Relaxed structures: Ti3C2N

A uniaxial stress strained Ti3C2N along [1-100]. Positive strain is tensile. Indices refer to the conventional cell of the ordered crystal (P-3m1). On the cubic axes of the simpler crystal in which C and N aren't told apart, [1-100] is of the type <211>. The atoms and the rest of the lattice relaxed, so that the only stress is the imposed one.

Ti3C2N (P-3m1), +0.8% uniaxial strain along [1-100], relaxed in r2SCAN:
{"group": "C2/m", "cell": {"a": 5.3, "b": 3.031, "c": 7.44, "beta": 90.02}, "sites": [["C", "4i", 0.1668, 0.5, 0.1705], ["N", "2c", 0, 0, 0.5], ["Ti", "2a", 0, 0, 0], ["Ti", "4i", 0.1661, 0.5, 0.6698]]}

Ti3C2N (P-3m1), +0.8% uniaxial strain along [1-100], relaxed in PBEsol:
{"group": "C2/m", "cell": {"a": 5.262, "b": 3.009, "c": 7.381, "beta": 90.02}, "sites": [["C", "4i", 0.1668, 0.5, 0.8301], ["N", "2c", 0, 0, 0.5], ["Ti", "2a", 0, 0, 0], ["Ti", "4i", 0.1661, 0.5, 0.3311]]}

Ti3C2N (P-3m1), +1.6% uniaxial strain along [1-100], relaxed in r2SCAN:
{"group": "C2/m", "cell": {"a": 5.342, "b": 3.026, "c": 7.429, "beta": 90.06}, "sites": [["C", "4i", 0.1669, 0.5, 0.1705], ["N", "2c", 0, 0, 0.5], ["Ti", "2a", 0, 0, 0], ["Ti", "4i", 0.1654, 0.5, 0.6698]]}

Ti3C2N (P-3m1), +1.6% uniaxial strain along [1-100], relaxed in PBEsol:
{"group": "C2/m", "cell": {"a": 5.304, "b": 3.005, "c": 7.369, "beta": 90.01}, "sites": [["C", "4i", 0.1669, 0.5, 0.83], ["N", "2c", 0, 0, 0.5], ["Ti", "2a", 0, 0, 0], ["Ti", "4i", 0.1655, 0.5, 0.3311]]}

Ti3C2N (P-3m1), +2.4% uniaxial strain along [1-100], relaxed in r2SCAN:
{"group": "C2/m", "cell": {"a": 5.384, "b": 3.022, "c": 7.419, "beta": 90.12}, "sites": [["C", "4i", 0.1671, 0.5, 0.1705], ["N", "2c", 0, 0, 0.5], ["Ti", "2a", 0, 0, 0], ["Ti", "4i", 0.1647, 0.5, 0.6699]]}

Ti3C2N (P-3m1), +2.4% uniaxial strain along [1-100], relaxed in PBEsol:
{"group": "C2/m", "cell": {"a": 5.346, "b": 3.0, "c": 7.358, "beta": 90.01}, "sites": [["C", "4i", 0.167, 0.5, 0.17], ["N", "2c", 0, 0, 0.5], ["Ti", "2a", 0, 0, 0], ["Ti", "4i", 0.1648, 0.5, 0.6689]]}

Ti3C2N (P-3m1), +2.4% uniaxial strain along [1-100], relaxed in HSE06:
{"group": "C2/m", "cell": {"a": 5.356, "b": 3.005, "c": 7.378, "beta": 90.18}, "sites": [["C", "4i", 0.1672, 0.5, 0.1706], ["N", "2c", 0, 0, 0.5], ["Ti", "2a", 0, 0, 0], ["Ti", "4i", 0.164, 0.5, 0.6704]]}

Ti3C2N (P-3m1), +2.4% uniaxial strain along [1-100], other dimensions held, relaxed in r2SCAN:
{"group": "C2/m", "cell": {"a": 5.384, "b": 3.036, "c": 7.452, "beta": 90.0}, "sites": [["C", "4i", 0.167, 0.5, 0.1705], ["N", "2c", 0, 0, 0.5], ["Ti", "2a", 0, 0, 0], ["Ti", "4i", 0.1651, 0.5, 0.67]]}

Ti3C2N (P-3m1), +2.4% uniaxial strain along [1-100], other dimensions held, relaxed in PBEsol:
{"group": "C2/m", "cell": {"a": 5.346, "b": 3.014, "c": 7.393, "beta": 90.0}, "sites": [["C", "4i", 0.167, 0.5, 0.17], ["N", "2c", 0, 0, 0.5], ["Ti", "2a", 0, 0, 0], ["Ti", "4i", 0.1651, 0.5, 0.6691]]}
